Relaxed structures: W3MoSe8

In W3MoSe8, every W atom was replaced by Ti, V, Nb or Sn. Each began in the structure of W3MoSe8, and the atoms and the lattice relaxed within its symmetry.

V3MoSe8 (P-6m2), spin-polarized, relaxed in rVV10:
{"group": "P-6m2", "cell": {"a": 3.371, "c": 25.771}, "sites": [["Mo", "1e", "2/3", "1/3", 0], ["Se", "2h", "1/3", "2/3", 0.0652], ["Se", "2h", "1/3", "2/3", 0.4376], ["Se", "2i", "2/3", "1/3", 0.1889], ["Se", "2i", "2/3", "1/3", 0.3136], ["V", "1f", "2/3", "1/3", 0.5], ["V", "2h", "1/3", "2/3", 0.2513]]}

Ti3MoSe8 (P-6m2), held on the lattice of W3MoSe8, relaxed in rVV10:
{"group": "P-6m2", "cell": {"a": 3.353, "c": 26.339}, "sites": [["Mo", "1e", "2/3", "1/3", 0], ["Se", "2h", "1/3", "2/3", 0.0641], ["Se", "2h", "1/3", "2/3", 0.4365], ["Se", "2i", "2/3", "1/3", 0.186], ["Se", "2i", "2/3", "1/3", 0.313], ["Ti", "1f", "2/3", "1/3", 0.5], ["Ti", "2h", "1/3", "2/3", 0.2496]]}
